Relaxed structures: GaN

Biaxial strain was applied to GaN in the (11-20) plane. Positive strain is tensile. The atoms and the rest of the lattice relaxed, so that the only stress is the imposed one.

GaN (P63mc), relaxed in AM05 (VASP):
{"group": "P6_3mc", "cell": {"a": 3.18, "c": 5.179}, "sites": [["Ga", "2b", "1/3", "2/3", 0], ["N", "2b", "1/3", "2/3", 0.3768]]}

GaN (P63mc), relaxed in BEEF-vdW (VASP):
{"group": "P6_3mc", "cell": {"a": 3.229, "c": 5.264}, "sites": [["Ga", "2b", "1/3", "2/3", 0.0002], ["N", "2b", "1/3", "2/3", 0.3766]]}

GaN (P63mc), +1% biaxial strain in the (11-20) plane, relaxed in r2SCAN (our DFT code):
{"group": "Cmc2_1", "cell": {"a": 3.164, "b": 5.568, "c": 5.235}, "sites": [["Ga", "4a", 0, 0.3338, 0.4994], ["N", "4a", 0, 0.3348, 0.1238]]}

GaN (P63mc), +1% biaxial strain in the (11-20) plane, relaxed in PBEsol (our DFT code):
{"group": "Cmc2_1", "cell": {"a": 3.163, "b": 5.568, "c": 5.237}, "sites": [["Ga", "4a", 0, 0.3338, 0.4993], ["N", "4a", 0, 0.3349, 0.1239]]}

GaN (P63mc), +1% biaxial strain in the (11-20) plane, relaxed in AM05 (VASP):
{"group": "Cmc2_1", "cell": {"a": 3.161, "b": 5.563, "c": 5.231}, "sites": [["Ga", "4a", 0, 0.3337, 0.4994], ["N", "4a", 0, 0.3348, 0.1238]]}

GaN (P63mc), +1% biaxial strain in the (11-20) plane, relaxed in BEEF-vdW (VASP):
{"group": "Cmc2_1", "cell": {"a": 3.211, "b": 5.648, "c": 5.317}, "sites": [["Ga", "4a", 0, 0.334, 0.4993], ["N", "4a", 0, 0.3345, 0.1239]]}

GaN (P63mc), +1% biaxial strain in the (11-20) plane, relaxed in LDA (CP2K):
{"group": "Cmc2_1", "cell": {"a": 3.147, "b": 5.54, "c": 5.22}, "sites": [["Ga", "4a", 0, 0.3339, 0.4991], ["N", "4a", 0, 0.3348, 0.1241]]}

GaN (P63mc), +2% biaxial strain in the (11-20) plane, relaxed in r2SCAN (our DFT code):
{"group": "Cmc2_1", "cell": {"a": 3.147, "b": 5.624, "c": 5.287}, "sites": [["Ga", "4a", 0, 0.3341, 0.499], ["N", "4a", 0, 0.3361, 0.1242]]}

GaN (P63mc), +2% biaxial strain in the (11-20) plane, relaxed in PBEsol (our DFT code):
{"group": "Cmc2_1", "cell": {"a": 3.146, "b": 5.623, "c": 5.289}, "sites": [["Ga", "4a", 0, 0.3342, 0.4988], ["N", "4a", 0, 0.3362, 0.1244]]}

GaN (P63mc), +2% biaxial strain in the (11-20) plane, relaxed in AM05 (VASP):
{"group": "Cmc2_1", "cell": {"a": 3.144, "b": 5.618, "c": 5.283}, "sites": [["Ga", "4a", 0, 0.3341, 0.4989], ["N", "4a", 0, 0.3361, 0.1243]]}

GaN (P63mc), +2% biaxial strain in the (11-20) plane, relaxed in BEEF-vdW (VASP):
{"group": "Cmc2_1", "cell": {"a": 3.196, "b": 5.704, "c": 5.369}, "sites": [["Ga", "4a", 0, 0.3342, 0.499], ["N", "4a", 0, 0.3357, 0.1242]]}

GaN (P63mc), +2% biaxial strain in the (11-20) plane, relaxed in LDA (CP2K):
{"group": "Cmc2_1", "cell": {"a": 3.13, "b": 5.595, "c": 5.271}, "sites": [["Ga", "4a", 0, 0.3343, 0.4986], ["N", "4a", 0, 0.3361, 0.1246]]}

GaN (P63mc), +3% biaxial strain in the (11-20) plane, relaxed in r2SCAN (our DFT code):
{"group": "Cmc2_1", "cell": {"a": 3.132, "b": 5.679, "c": 5.339}, "sites": [["Ga", "4a", 0, 0.3344, 0.4986], ["N", "4a", 0, 0.3372, 0.1246]]}

GaN (P63mc), +3% biaxial strain in the (11-20) plane, relaxed in PBEsol (our DFT code):
{"group": "Cmc2_1", "cell": {"a": 3.13, "b": 5.678, "c": 5.341}, "sites": [["Ga", "4a", 0, 0.3345, 0.4984], ["N", "4a", 0, 0.3373, 0.1248]]}

GaN (P63mc), +3% biaxial strain in the (11-20) plane, relaxed in AM05 (VASP):
{"group": "Cmc2_1", "cell": {"a": 3.13, "b": 5.673, "c": 5.334}, "sites": [["Ga", "4a", 0, 0.3344, 0.4986], ["N", "4a", 0, 0.3372, 0.1246]]}

GaN (P63mc), +3% biaxial strain in the (11-20) plane, relaxed in BEEF-vdW (VASP):
{"group": "Cmc2_1", "cell": {"a": 3.182, "b": 5.76, "c": 5.422}, "sites": [["Ga", "4a", 0, 0.3342, 0.4988], ["N", "4a", 0, 0.3369, 0.1244]]}

GaN (P63mc), +3% biaxial strain in the (11-20) plane, relaxed in LDA (CP2K):
{"group": "Cmc2_1", "cell": {"a": 3.114, "b": 5.65, "c": 5.323}, "sites": [["Ga", "4a", 0, 0.3346, 0.4982], ["N", "4a", 0, 0.3372, 0.125]]}

GaN (P63mc), +3% biaxial strain in the (11-20) plane, other dimensions held, relaxed in r2SCAN (our DFT code):
{"group": "Cmc2_1", "cell": {"a": 3.183, "b": 5.679, "c": 5.339}, "sites": [["Ga", "4a", 0, 0.3339, 0.4992], ["N", "4a", 0, 0.3358, 0.124]]}

GaN (P63mc), +3% biaxial strain in the (11-20) plane, other dimensions held, relaxed in PBEsol (our DFT code):
{"group": "Cmc2_1", "cell": {"a": 3.183, "b": 5.678, "c": 5.341}, "sites": [["Ga", "4a", 0, 0.3339, 0.4991], ["N", "4a", 0, 0.3359, 0.1241]]}

GaN (P63mc), +3% biaxial strain in the (11-20) plane, other dimensions held, relaxed in AM05 (VASP):
{"group": "Cmc2_1", "cell": {"a": 3.18, "b": 5.673, "c": 5.334}, "sites": [["Ga", "4a", 0, 0.3339, 0.4992], ["N", "4a", 0, 0.3358, 0.124]]}

GaN (P63mc), +3% biaxial strain in the (11-20) plane, other dimensions held, relaxed in BEEF-vdW (VASP):
{"group": "Cmc2_1", "cell": {"a": 3.229, "b": 5.76, "c": 5.422}, "sites": [["Ga", "4a", 0, 0.3337, 0.4993], ["N", "4a", 0, 0.3358, 0.1239]]}

GaN (P63mc), +3% biaxial strain in the (11-20) plane, other dimensions held, relaxed in LDA (CP2K):
{"group": "Cmc2_1", "cell": {"a": 3.167, "b": 5.65, "c": 5.323}, "sites": [["Ga", "4a", 0, 0.3341, 0.4988], ["N", "4a", 0, 0.3357, 0.1244]]}
